Relaxed structures: ZnIn2

Films of ZnIn2 with (101) faces were cut to different thicknesses. Each has the bulk's composition, and bare surfaces. The in-plane lattice was held at the bulk's, and all atoms relaxed.

The (101) surface of ZnIn2 (I4/mcm), 4.4 Å film, relaxed in PBE (VASP):
6
Lattice="5.7259 0.0008 0 -1.369 5.5598 0 0 0 16.0032" pbc="T T F"
In 1.617 1.252 6.38
Zn 0.655 4.048 7.067
In 3.559 4.793 7.36
In 4.907 2.035 8.643
Zn 2.085 2.779 8.936
In 2.492 0.016 9.623

The (101) surface of ZnIn2 (I4/mcm), 6.6 Å film, relaxed in PBE (VASP):
9
Lattice="5.7259 0.0008 0 -1.369 5.5598 0 0 0 18.1875" pbc="T T F"
In 2.082 1.302 6.445
Zn 0.818 4.011 6.977
In 3.688 4.713 7.253
In 4.916 1.993 8.525
Zn 2.055 2.878 9.094
In 0.512 5.444 9.663
In 3.447 4.902 10.935
Zn 3.452 1.947 11.21
In 0.519 2.526 11.742

The (101) surface of ZnIn2 (I4/mcm), 8.7 Å film, relaxed in PBE (VASP):
12
Lattice="5.7259 0.0008 0 -1.369 5.5598 0 0 0 20.3719" pbc="T T F"
In 1.615 1.235 6.499
Zn 0.619 3.938 6.963
In 3.406 4.664 7.279
In 4.803 1.989 8.587
Zn 1.956 2.822 9.136
In 0.566 5.471 9.551
In 3.544 4.769 10.821
Zn 3.523 1.859 11.236
In 0.677 2.691 11.785
In 2.074 0.017 13.093
Zn 4.86 0.743 13.409
In 3.864 3.446 13.873

The (101) surface of ZnIn2 (I4/mcm), 10.9 Å film, relaxed in PBE (VASP):
15
Lattice="5.7259 0.0008 0 -1.369 5.5598 0 0 0 22.5562" pbc="T T F"
In 2.201 1.284 6.512
Zn 0.826 3.856 6.989
In 3.705 4.563 7.13
In 4.993 1.829 8.525
Zn 2.144 2.851 9.197
In 0.687 5.454 9.516
In 3.649 4.827 10.846
Zn 3.477 1.87 11.278
In 0.58 2.744 11.711
In 1.898 0.018 13.04
Zn 4.748 0.811 13.359
In 3.073 3.333 14.032
In 0.311 2.735 15.426
Zn -1.056 5.33 15.567
In 3.212 0.491 16.044
